IrSnTe4 (P2/m)

This crystal was built from IrSnS4 (P2/m) by replacing S by Te.

Method
We optimised the atoms and lattice with plane-wave r2SCAN+D3(BJ) in our DFT code, keeping the symmetry. We then ran RPA@r2SCAN (VASP) on the result. For comparison we relaxed it with the hybrid HSE06+D3(BJ) (our DFT code) and rVV10 (our DFT code).

Computing times, on virtual CPUs of a shared AMD EPYC server
Method | k-points | One run
r2SCAN+D3(BJ) (our DFT code) | 5×9×7 | 72 s on 1 CPU
r2SCAN+D3(BJ) (GPAW) | 5×9×7 | not given
rVV10 (our DFT code) | 5×9×7 | 48 s on 1 CPU
MS0 (VASP) | 5×9×7 | not given
r2SCAN+D3(BJ)-ATM (our DFT code) | 5×9×7 | 49 s on 1 CPU
HSE06+D3(BJ) (our DFT code) | 4×7×6 | 53 s on 4 CPUs
RPA@r2SCAN (VASP) | n/a | not given
One run is the wall time to compute the 6-atom cell from scratch, at fixed geometry with those k-points, plus any analysis of its bands, orbitals and charges, which differs between methods. The RPA's time for a cell covers about twenty starts of its program, on the primitive cell and several k-meshes, which count as one run.

The RPA's numerical error is about 5 meV per atom in a crystal with a clear gap and 15 in one without, or at times three times that, so it doesn't resolve smaller differences. HSE06+D3(BJ) (our DFT code): In tests on layered crystals, this functional made a layer's own lattice about 1% too small, and put the layers about 3% too close. HSE06+D3(BJ) tends to make a metal's bands too wide and its moments too large, so a GGA is often nearer to measurement. The density of states is a broadened average over interpolated bands, and can be 20% or more from the value at the Fermi level itself.

Properties
Property | r2SCAN+D3(BJ) | HSE06+D3(BJ) | rVV10 | RPA@r2SCAN
Formation energy (eV/atom) | −0.272 | −0.338 | −0.192 | −0.255
Volume per atom (Å³) | 27.15 | 25.33 | 28.90 | n/a
Density of states at E_F (states/eV per atom) | 0.33 | 0.27 | 0.41 | n/a
Highest phonon at Γ (cm⁻¹) | n/a | n/a | 160 | n/a

It has no band gap in r2SCAN+D3(BJ), and the states at the Fermi level are mainly Te p. It has none in HSE06+D3(BJ) either.

Stability
At 0 K, rVV10 finds no imaginary vibration at the zone centre.

Structure
The crystal is monoclinic (P2/m). Its primitive cell in extended XYZ format, in Å:
6
Lattice="7.1344 0 1.2997 0 4.0791 0 -1.1558 0 5.3862" pbc="T T T"
Te 2.284 0 1.836
Te 3.695 0 4.85
Te 0.577 2.04 4.115
Te 5.402 2.04 2.571
Sn 0 0 0
Ir 3.567 2.04 0.65